Relaxed structures from a DFT study of Sb on Ge's site in Ge (Fd-3m)

They can include metastable forms and reference structures, such as a clean host or a free molecule. Learned potentials proposed many of the starting structures, and made any amorphous part.

A periodic cell (Ge53Sb, charge +1), relaxed in r2SCAN:
54
Lattice="8.5147 -8.5147 0 8.5147 0 8.5147 0 -8.5147 8.5147" pbc="T T T"
Ge 4.968 -3.546 2.122
Ge 7.722 -6.307 2.216
Ge 2.21 -0.79 2.217
Ge 3.547 -4.965 3.54
Ge 9.194 -10.661 3.57
Ge 6.365 -7.835 3.57
Ge 4.973 -6.373 4.949
Ge 2.139 -3.54 4.949
Ge 7.802 -9.226 4.98
Ge 10.646 -6.383 4.978
Ge 7.797 -3.551 4.95
Ge 4.964 -0.718 4.951
Ge 9.213 -13.454 6.358
Ge 6.382 -10.649 6.397
Ge 12.059 -10.636 6.386
Ge 3.578 -7.818 6.359
Ge 9.225 -7.803 6.392
Ge 6.393 -4.969 6.386
Ge 2.243 -6.274 7.699
Ge 7.696 -0.818 7.705
Ge 7.812 -12.057 7.804
Ge 4.976 -9.218 7.804
Ge 10.643 -9.222 7.795
Ge 7.807 -6.385 7.795
Ge 13.474 -6.391 7.804
Ge 10.639 -3.553 7.804
Ge 4.968 -3.545 7.781
Sb 9.23 -16.315 9.193
Ge 6.369 -13.464 9.211
Ge 3.568 -10.658 9.211
Ge 9.227 -10.635 9.224
Ge 6.397 -7.802 9.224
Ge 12.054 -7.805 9.225
Ge 9.224 -4.972 9.225
Ge 12.094 -13.451 9.256
Ge 14.871 -10.671 9.259
Ge 10.643 -12.046 10.636
Ge 7.806 -9.225 10.632
Ge 13.461 -9.224 10.638
Ge 4.986 -6.387 10.636
Ge 10.644 -6.383 10.633
Ge 7.805 -3.565 10.638
Ge 12.084 -16.29 12.085
Ge 9.252 -13.461 12.083
Ge 14.9 -13.481 12.079
Ge 6.389 -10.641 12.055
Ge 12.062 -10.645 12.079
Ge 9.225 -7.804 12.051
Ge 13.481 -12.063 13.483
Ge 10.636 -9.216 13.468
Ge 7.813 -6.394 13.468
Ge 14.876 -16.305 14.876
Ge 12.067 -13.476 14.912
Ge 9.239 -10.667 14.875

A periodic cell (Ge53Sb, charge -1), relaxed in r2SCAN:
54
Lattice="8.5147 -8.5147 0 8.5147 0 8.5147 0 -8.5147 8.5147" pbc="T T T"
Ge 7.802 -6.37 2.133
Ge 2.143 -0.708 2.143
Ge 4.998 -3.509 2.164
Ge 9.251 -10.646 3.568
Ge 6.382 -7.778 3.565
Ge 3.567 -4.948 3.578
Ge 10.655 -6.372 4.948
Ge 7.851 -3.578 4.949
Ge 7.819 -9.209 4.958
Ge 4.976 -6.378 4.998
Ge 2.142 -3.533 4.998
Ge 4.944 -0.661 4.957
Ge 9.237 -13.483 6.399
Ge 6.399 -10.628 6.395
Ge 12.087 -10.632 6.413
Ge 3.538 -7.796 6.401
Ge 9.24 -7.787 6.393
Ge 6.393 -4.944 6.409
Ge 7.07 -1.452 6.961
Ge 7.815 -12.056 7.811
Ge 4.971 -9.213 7.812
Ge 10.656 -9.208 7.807
Ge 2.113 -6.397 7.827
Ge 7.817 -6.373 7.807
Ge 13.49 -6.322 7.817
Ge 10.709 -3.544 7.816
Ge 4.959 -3.556 7.858
Sb 8.934 -16.611 9.01
Ge 12.05 -13.496 9.232
Ge 9.235 -10.63 9.239
Ge 14.956 -10.594 9.243
Ge 6.398 -7.794 9.24
Ge 12.078 -7.774 9.23
Ge 9.254 -4.953 9.23
Ge 6.391 -13.447 9.269
Ge 3.574 -10.631 9.268
Ge 10.652 -12.066 10.64
Ge 13.507 -9.201 10.633
Ge 4.962 -6.378 10.643
Ge 7.83 -3.526 10.637
Ge 7.805 -9.224 10.655
Ge 10.659 -6.371 10.663
Ge 9.236 -13.507 12.044
Ge 14.918 -13.46 12.043
Ge 12.085 -10.625 12.041
Ge 12.042 -16.305 12.053
Ge 6.407 -10.622 12.133
Ge 9.232 -7.797 12.077
Ge 13.498 -12.045 13.465
Ge 10.66 -9.234 13.472
Ge 7.799 -6.365 13.473
Ge 14.86 -16.24 14.898
Ge 12.086 -13.462 14.903
Ge 9.303 -10.697 14.892

A periodic cell (Ge127Sb, charge +1), relaxed in r2SCAN:
128
Lattice="11.353 -11.353 0 11.353 0 11.353 0 -11.353 11.353" pbc="T T T"
Ge 7.794 -6.376 2.139
Ge 4.979 -3.56 2.139
Ge 10.543 -9.124 2.229
Ge 2.23 -0.812 2.23
Ge 6.38 -7.808 3.547
Ge 3.544 -4.972 3.547
Ge 12.044 -13.51 3.579
Ge 9.196 -10.661 3.578
Ge 10.644 -12.063 4.984
Ge 7.794 -9.218 4.98
Ge 13.482 -9.225 4.984
Ge 4.969 -6.384 4.966
Ge 10.637 -6.375 4.981
Ge 2.136 -3.56 4.981
Ge 7.805 -3.549 4.965
Ge 4.979 -0.717 4.981
Ge 12.055 -16.319 6.387
Ge 9.22 -13.486 6.393
Ge 14.899 -13.479 6.392
Ge 6.387 -10.651 6.386
Ge 12.062 -10.643 6.397
Ge 3.549 -7.804 6.379
Ge 9.226 -7.807 6.391
Ge 6.387 -4.966 6.383
Ge 10.646 -14.899 7.812
Ge 7.808 -12.061 7.812
Ge 13.483 -12.064 7.813
Ge 4.982 -9.217 7.792
Ge 10.643 -9.224 7.813
Ge 16.317 -9.228 7.811
Ge 2.137 -6.373 7.792
Ge 7.804 -6.386 7.802
Ge 13.479 -6.389 7.813
Ge 10.636 -3.562 7.794
Ge 4.969 -3.549 7.802
Ge 7.793 -0.719 7.794
Ge 12.044 -19.126 9.194
Ge 9.221 -16.316 9.225
Ge 14.902 -16.314 9.223
Ge 6.392 -13.486 9.225
Ge 12.062 -13.479 9.229
Ge 17.733 -13.482 9.224
Ge 3.579 -10.66 9.194
Ge 9.226 -10.644 9.228
Ge 14.898 -10.643 9.229
Ge 6.392 -7.804 9.224
Ge 12.062 -7.808 9.229
Ge 9.223 -4.973 9.224
Ge 2.228 -9.125 10.542
Ge 10.543 -0.81 10.541
Ge 10.646 -17.725 10.648
Ge 13.486 -14.896 10.643
Ge 4.982 -12.061 10.647
Ge 10.648 -12.059 10.647
Ge 16.315 -12.066 10.644
Ge 7.811 -9.221 10.644
Ge 13.48 -9.227 10.648
Ge 19.142 -9.226 10.646
Ge 4.981 -6.373 10.637
Ge 10.64 -6.391 10.644
Ge 7.793 -3.561 10.637
Ge 13.48 -3.564 10.647
Ge 7.811 -14.898 10.651
Ge 16.317 -6.389 10.653
Ge 9.193 -19.128 12.043
Ge 3.578 -13.512 12.045
Sb 12.062 -21.998 12.064
Ge 14.931 -19.128 12.079
Ge 6.387 -16.319 12.06
Ge 12.065 -16.308 12.063
Ge 17.741 -16.32 12.07
Ge 9.229 -13.476 12.064
Ge 14.899 -13.48 12.066
Ge 20.548 -13.51 12.08
Ge 6.396 -10.64 12.063
Ge 12.064 -10.644 12.066
Ge 17.728 -10.646 12.063
Ge 9.226 -7.807 12.067
Ge 14.897 -7.809 12.065
Ge 12.059 -4.977 12.064
Ge 13.482 -17.726 13.482
Ge 10.646 -14.895 13.485
Ge 16.318 -14.902 13.482
Ge 7.812 -12.061 13.484
Ge 13.482 -12.063 13.485
Ge 19.145 -12.064 13.484
Ge 4.98 -9.224 13.483
Ge 10.647 -9.227 13.483
Ge 16.314 -9.227 13.485
Ge 7.808 -6.39 13.484
Ge 13.48 -6.393 13.485
Ge 10.643 -3.561 13.484
Ge 14.929 -21.978 14.931
Ge 17.742 -19.155 14.908
Ge 12.081 -19.129 14.931
Ge 9.227 -16.314 14.9
Ge 14.905 -16.317 14.907
Ge 20.572 -16.324 14.907
Ge 6.392 -13.477 14.9
Ge 12.065 -13.48 14.903
Ge 17.734 -13.487 14.906
Ge 9.227 -10.641 14.902
Ge 14.898 -10.646 14.902
Ge 12.059 -7.807 14.902
Ge 16.321 -17.739 16.326
Ge 13.482 -14.9 16.322
Ge 19.157 -14.902 16.326
Ge 10.643 -12.065 16.317
Ge 16.317 -12.064 16.322
Ge 7.809 -9.226 16.322
Ge 13.484 -9.223 16.317
Ge 10.643 -6.39 16.322
Ge 17.738 -21.99 17.741
Ge 14.904 -19.154 17.747
Ge 20.571 -19.153 17.74
Ge 12.069 -16.321 17.741
Ge 17.738 -16.32 17.744
Ge 9.224 -13.482 17.733
Ge 14.904 -13.487 17.74
Ge 12.063 -10.643 17.728
Ge 13.481 -12.061 19.147
Ge 10.645 -9.226 19.146
Ge 19.157 -17.739 19.165
Ge 16.321 -14.902 19.165
Ge 20.545 -21.977 20.547
Ge 12.08 -13.513 20.547
Ge 17.731 -19.154 20.577
Ge 14.904 -16.326 20.578

A periodic cell (Ge53Sb, charge +1), relaxed in HSE06:
54
Lattice="8.5147 -8.5147 0 8.5147 0 8.5147 0 -8.5147 8.5147" pbc="T T T"
Ge 4.968 -3.546 2.122
Ge 7.722 -6.307 2.216
Ge 2.21 -0.79 2.217
Ge 3.547 -4.965 3.54
Ge 9.194 -10.661 3.57
Ge 6.365 -7.835 3.57
Ge 4.973 -6.373 4.949
Ge 2.139 -3.54 4.949
Ge 7.802 -9.226 4.98
Ge 10.646 -6.383 4.978
Ge 7.797 -3.551 4.95
Ge 4.964 -0.718 4.951
Ge 9.213 -13.454 6.358
Ge 6.382 -10.649 6.397
Ge 12.059 -10.636 6.386
Ge 3.578 -7.818 6.359
Ge 9.225 -7.803 6.392
Ge 6.393 -4.969 6.386
Ge 2.243 -6.274 7.699
Ge 7.696 -0.818 7.705
Ge 7.812 -12.057 7.804
Ge 4.976 -9.218 7.804
Ge 10.643 -9.222 7.795
Ge 7.807 -6.385 7.795
Ge 13.474 -6.391 7.804
Ge 10.639 -3.553 7.804
Ge 4.968 -3.545 7.781
Sb 9.23 -16.315 9.193
Ge 6.369 -13.464 9.211
Ge 3.568 -10.658 9.211
Ge 9.227 -10.635 9.224
Ge 6.397 -7.802 9.224
Ge 12.054 -7.805 9.225
Ge 9.224 -4.972 9.225
Ge 12.094 -13.451 9.256
Ge 14.871 -10.671 9.259
Ge 10.643 -12.046 10.636
Ge 7.806 -9.225 10.632
Ge 13.461 -9.224 10.638
Ge 4.986 -6.387 10.636
Ge 10.644 -6.383 10.633
Ge 7.805 -3.565 10.638
Ge 12.084 -16.29 12.085
Ge 9.252 -13.461 12.083
Ge 14.9 -13.481 12.079
Ge 6.389 -10.641 12.055
Ge 12.062 -10.645 12.079
Ge 9.225 -7.804 12.051
Ge 13.481 -12.063 13.483
Ge 10.636 -9.216 13.468
Ge 7.813 -6.394 13.468
Ge 14.876 -16.305 14.876
Ge 12.067 -13.476 14.912
Ge 9.239 -10.667 14.875

A periodic cell (Ge53Sb, net moment 1 μB), relaxed in HSE06:
54
Lattice="8.5147 -8.5147 0 8.5147 0 8.5147 0 -8.5147 8.5147" pbc="T T T"
Ge 4.96 -3.552 2.117
Ge 7.701 -6.302 2.189
Ge 2.215 -0.811 2.188
Ge 3.543 -4.971 3.55
Ge 9.196 -10.667 3.564
Ge 6.36 -7.836 3.565
Ge 4.966 -6.386 4.942
Ge 7.792 -3.557 4.95
Ge 2.127 -3.547 4.943
Ge 7.794 -9.236 4.956
Ge 10.634 -6.393 4.964
Ge 4.956 -0.72 4.95
Ge 9.2 -13.459 6.364
Ge 6.377 -10.653 6.393
Ge 12.048 -10.647 6.382
Ge 3.569 -7.83 6.363
Ge 9.211 -7.817 6.384
Ge 6.38 -4.979 6.381
Ge 2.229 -6.285 7.678
Ge 7.711 -0.805 7.692
Ge 7.795 -12.064 7.791
Ge 4.966 -9.233 7.789
Ge 10.633 -9.231 7.795
Ge 7.797 -6.393 7.794
Ge 13.473 -6.391 7.794
Ge 4.96 -3.552 7.779
Ge 10.64 -3.557 7.792
Sb 9.226 -16.32 9.21
Ge 6.352 -13.462 9.217
Ge 12.074 -13.468 9.24
Ge 3.568 -10.674 9.214
Ge 14.876 -10.67 9.234
Ge 9.211 -10.649 9.221
Ge 6.379 -7.815 9.219
Ge 12.053 -7.812 9.218
Ge 9.22 -4.977 9.216
Ge 10.632 -12.061 10.632
Ge 7.796 -9.231 10.631
Ge 13.468 -9.231 10.626
Ge 4.967 -6.394 10.631
Ge 10.646 -6.385 10.628
Ge 7.802 -3.562 10.626
Ge 9.221 -7.81 12.046
Ge 12.069 -16.313 12.076
Ge 9.227 -13.475 12.076
Ge 14.894 -13.49 12.062
Ge 12.055 -10.654 12.062
Ge 6.378 -10.649 12.058
Ge 13.479 -12.068 13.471
Ge 10.64 -9.224 13.455
Ge 7.808 -6.391 13.457
Ge 14.872 -16.312 14.869
Ge 12.058 -13.488 14.899
Ge 9.234 -10.673 14.868

A periodic cell (Ge53Sb, charge -1), relaxed in HSE06:
54
Lattice="8.5147 -8.5147 0 8.5147 0 8.5147 0 -8.5147 8.5147" pbc="T T T"
Ge 7.804 -6.377 2.122
Ge 2.138 -0.704 2.124
Ge 5.002 -3.513 2.177
Ge 9.252 -10.641 3.567
Ge 6.386 -7.78 3.567
Ge 3.561 -4.951 3.577
Ge 7.857 -3.576 4.947
Ge 7.818 -9.212 4.96
Ge 4.983 -6.368 4.995
Ge 10.659 -6.369 4.958
Ge 2.147 -3.529 4.999
Ge 4.944 -0.654 4.954
Ge 9.234 -13.482 6.399
Ge 6.398 -10.628 6.396
Ge 12.095 -10.627 6.417
Ge 3.546 -7.796 6.396
Ge 9.238 -7.789 6.392
Ge 6.399 -4.936 6.414
Ge 7.067 -1.453 6.966
Ge 7.816 -12.052 7.81
Ge 4.973 -9.212 7.811
Ge 10.654 -9.208 7.806
Ge 2.105 -6.411 7.824
Ge 7.817 -6.375 7.806
Ge 13.488 -6.32 7.821
Ge 10.711 -3.543 7.823
Ge 4.955 -3.56 7.863
Sb 8.913 -16.624 8.993
Ge 12.041 -13.505 9.236
Ge 9.236 -10.63 9.239
Ge 14.944 -10.603 9.247
Ge 6.397 -7.792 9.24
Ge 12.076 -7.776 9.228
Ge 9.253 -4.956 9.229
Ge 6.393 -13.443 9.267
Ge 3.585 -10.634 9.271
Ge 10.65 -12.064 10.642
Ge 13.506 -9.197 10.633
Ge 4.965 -6.378 10.645
Ge 7.835 -3.525 10.635
Ge 7.804 -9.224 10.651
Ge 10.656 -6.375 10.66
Ge 12.032 -16.302 12.049
Ge 9.24 -13.516 12.043
Ge 14.919 -13.455 12.045
Ge 12.087 -10.625 12.042
Ge 6.411 -10.617 12.137
Ge 9.229 -7.8 12.075
Ge 13.502 -12.041 13.464
Ge 10.66 -9.233 13.47
Ge 7.799 -6.366 13.47
Ge 14.86 -16.239 14.903
Ge 12.091 -13.455 14.906
Ge 9.305 -10.695 14.898

A periodic cell (Ge53Sb, charge +1), relaxed in DD-RSH-CAM:
54
Lattice="8.5147 -8.5147 0 8.5147 0 8.5147 0 -8.5147 8.5147" pbc="T T T"
Ge 4.968 -3.546 2.122
Ge 7.722 -6.307 2.216
Ge 2.21 -0.79 2.217
Ge 3.547 -4.965 3.54
Ge 9.194 -10.661 3.57
Ge 6.365 -7.835 3.57
Ge 4.973 -6.373 4.949
Ge 2.139 -3.54 4.949
Ge 7.802 -9.226 4.98
Ge 10.646 -6.383 4.978
Ge 7.797 -3.551 4.95
Ge 4.964 -0.718 4.951
Ge 9.213 -13.454 6.358
Ge 6.382 -10.649 6.397
Ge 12.059 -10.636 6.386
Ge 3.578 -7.818 6.359
Ge 9.225 -7.803 6.392
Ge 6.393 -4.969 6.386
Ge 2.243 -6.274 7.699
Ge 7.696 -0.818 7.705
Ge 7.812 -12.057 7.804
Ge 4.976 -9.218 7.804
Ge 10.643 -9.222 7.795
Ge 7.807 -6.385 7.795
Ge 13.474 -6.391 7.804
Ge 10.639 -3.553 7.804
Ge 4.968 -3.545 7.781
Sb 9.23 -16.315 9.193
Ge 6.369 -13.464 9.211
Ge 3.568 -10.658 9.211
Ge 9.227 -10.635 9.224
Ge 6.397 -7.802 9.224
Ge 12.054 -7.805 9.225
Ge 9.224 -4.972 9.225
Ge 12.094 -13.451 9.256
Ge 14.871 -10.671 9.259
Ge 10.643 -12.046 10.636
Ge 7.806 -9.225 10.632
Ge 13.461 -9.224 10.638
Ge 4.986 -6.387 10.636
Ge 10.644 -6.383 10.633
Ge 7.805 -3.565 10.638
Ge 12.084 -16.29 12.085
Ge 9.252 -13.461 12.083
Ge 14.9 -13.481 12.079
Ge 6.389 -10.641 12.055
Ge 12.062 -10.645 12.079
Ge 9.225 -7.804 12.051
Ge 13.481 -12.063 13.483
Ge 10.636 -9.216 13.468
Ge 7.813 -6.394 13.468
Ge 14.876 -16.305 14.876
Ge 12.067 -13.476 14.912
Ge 9.239 -10.667 14.875

A periodic cell (Ge53Sb, net moment 1 μB), relaxed in DD-RSH-CAM:
54
Lattice="8.5147 -8.5147 0 8.5147 0 8.5147 0 -8.5147 8.5147" pbc="T T T"
Ge 4.96 -3.553 2.116
Ge 7.699 -6.302 2.189
Ge 2.215 -0.812 2.188
Ge 9.194 -10.665 3.563
Ge 6.361 -7.838 3.564
Ge 3.543 -4.97 3.55
Ge 4.966 -6.386 4.941
Ge 7.791 -3.558 4.948
Ge 2.127 -3.547 4.942
Ge 4.954 -0.721 4.948
Ge 7.794 -9.237 4.957
Ge 10.635 -6.392 4.962
Ge 9.2 -13.459 6.363
Ge 6.377 -10.653 6.394
Ge 12.049 -10.645 6.385
Ge 3.569 -7.83 6.362
Ge 9.213 -7.815 6.384
Ge 6.382 -4.978 6.384
Ge 2.228 -6.286 7.679
Ge 7.705 -0.811 7.689
Ge 7.795 -12.065 7.791
Ge 4.966 -9.233 7.789
Ge 10.633 -9.231 7.793
Ge 7.798 -6.394 7.792
Ge 13.472 -6.391 7.791
Ge 4.96 -3.553 7.779
Ge 10.64 -3.558 7.79
Sb 9.225 -16.321 9.209
Ge 6.354 -13.463 9.215
Ge 12.076 -13.466 9.245
Ge 3.567 -10.673 9.213
Ge 14.877 -10.669 9.239
Ge 9.212 -10.647 9.221
Ge 6.381 -7.814 9.22
Ge 12.053 -7.81 9.218
Ge 9.222 -4.977 9.217
Ge 10.631 -12.061 10.63
Ge 7.794 -9.233 10.629
Ge 13.465 -9.232 10.624
Ge 4.968 -6.395 10.629
Ge 10.646 -6.385 10.625
Ge 7.801 -3.566 10.625
Ge 9.221 -7.809 12.044
Ge 12.069 -16.309 12.077
Ge 9.23 -13.475 12.078
Ge 14.894 -13.489 12.064
Ge 12.056 -10.653 12.064
Ge 6.378 -10.648 12.06
Ge 13.477 -12.07 13.472
Ge 10.637 -9.225 13.453
Ge 7.807 -6.394 13.454
Ge 14.873 -16.31 14.872
Ge 12.058 -13.487 14.903
Ge 9.236 -10.672 14.871

A periodic cell (Ge53Sb, charge -1), relaxed in DD-RSH-CAM:
54
Lattice="8.5147 -8.5147 0 8.5147 0 8.5147 0 -8.5147 8.5147" pbc="T T T"
Ge 7.815 -6.39 2.108
Ge 2.125 -0.693 2.111
Ge 5.005 -3.509 2.18
Ge 9.256 -10.638 3.565
Ge 6.39 -7.776 3.565
Ge 3.563 -4.949 3.579
Ge 7.863 -3.576 4.948
Ge 7.818 -9.212 4.958
Ge 4.984 -6.367 4.997
Ge 10.659 -6.368 4.959
Ge 2.149 -3.528 5.002
Ge 4.944 -0.648 4.955
Ge 9.237 -13.485 6.404
Ge 6.398 -10.628 6.397
Ge 12.099 -10.624 6.419
Ge 3.542 -7.792 6.401
Ge 9.237 -7.789 6.391
Ge 6.401 -4.933 6.416
Ge 7.062 -1.457 6.961
Ge 7.816 -12.053 7.81
Ge 4.972 -9.211 7.811
Ge 10.653 -9.209 7.805
Ge 2.093 -6.422 7.837
Ge 7.817 -6.375 7.805
Ge 13.49 -6.316 7.827
Ge 10.715 -3.542 7.829
Ge 4.957 -3.558 7.868
Sb 8.883 -16.654 8.958
Ge 12.038 -13.508 9.235
Ge 9.236 -10.631 9.239
Ge 6.396 -7.792 9.24
Ge 12.074 -7.776 9.227
Ge 9.254 -4.958 9.228
Ge 6.398 -13.443 9.273
Ge 3.585 -10.629 9.276
Ge 14.949 -10.598 9.251
Ge 10.65 -12.064 10.642
Ge 13.508 -9.193 10.633
Ge 4.965 -6.378 10.646
Ge 7.838 -3.524 10.635
Ge 7.801 -9.227 10.65
Ge 10.657 -6.374 10.661
Ge 12.026 -16.302 12.045
Ge 9.24 -13.521 12.038
Ge 14.92 -13.455 12.044
Ge 12.087 -10.624 12.041
Ge 6.413 -10.615 12.145
Ge 9.227 -7.802 12.073
Ge 13.502 -12.04 13.463
Ge 10.661 -9.23 13.471
Ge 7.802 -6.366 13.47
Ge 14.863 -16.235 14.909
Ge 12.091 -13.455 14.906
Ge 9.309 -10.693 14.904
